Crystal record: MgCdZn4S6 (P3m1)

MgCdZn4S6 was modelled from MgCdZn4O6 (P3m1; itself made from ZnO by substitution) by replacing O by S.

The geometry is from r2SCAN (our DFT code, 500 eV cutoff) under symmetry constraints. Single-point runs followed with the hybrid HSE06 (our DFT code).

Computing times, on virtual CPUs of a shared AMD EPYC server
Method | k-points | One run
r2SCAN (our DFT code) | 7×7×1 | 34 s on 1 CPU
TASK (VASP) | 7×7×1 | not given
r2SCAN+D3(BJ) (our DFT code) | 7×7×1 | 25 s on 1 CPU
HSE06 (our DFT code) | 4×4×1 | 51 s on 1 CPU
DD-r2SCANH (our DFT code) | 4×4×1 | 81 s on 1 CPU
One run is the wall time to compute the 12-atom cell from scratch, at fixed geometry with those k-points, plus any analysis of its bands, orbitals and charges, which differs between methods. One run of DD-r2SCANH (our DFT code) leaves out the run for its permittivity.

The formation energy's elemental references include the S8 molecule. For the thermal conductivity, force constants were fitted to randomly displaced supercells, with k-meshes of their own, for the phonons' Boltzmann equation with three-phonon, four-phonon and isotope scattering. The crystal is perfect, ordered and at its 0 K volume, and conduction and scattering by electrons are left out. With r2SCAN or PBEsol, half of about 90 measured crystals came within a fifth and nine in ten within a factor of 2, not counting the softest and most anharmonic, for which no value is given. A random alloy can conduct several times less than an ordered one, and tens of times less if its masses differ widely. A learned potential lacks long-range dipole forces, and is typically 10 to 25% from DFT.

The crystal is trigonal (P3m1). Its primitive cell in extended XYZ format, in Å:
12
Lattice="3.8885 0 0 -1.9443 3.3676 0 0 0 19.2488" pbc="T T T"
S 1.944 1.123 5.732
S 0 2.245 2.644
S 1.944 1.123 11.896
S 0 2.245 8.816
S 1.944 1.123 18.297
S 0 2.245 15.219
Mg 0 2.245 12.764
Zn 1.944 1.123 3.393
Zn 1.944 1.123 9.563
Zn 0 2.245 6.477
Zn 1.944 1.123 15.972
Cd 0 2.245 0.112

Property | r2SCAN | HSE06
Band gap (eV) | 2.25 | 2.86
Formation energy (eV/atom) | −1.057 | n/a
Volume per atom (Å³) | 21.01 | n/a
Mean lattice thermal conductivity at 300 K (W/(m K)) | 10.6 | n/a

In r2SCAN the gap is direct; the valence edge is mainly S p; the conduction edge is mainly Zn s and S s.

At 0 K, r2SCAN finds no imaginary vibration at the zone centre.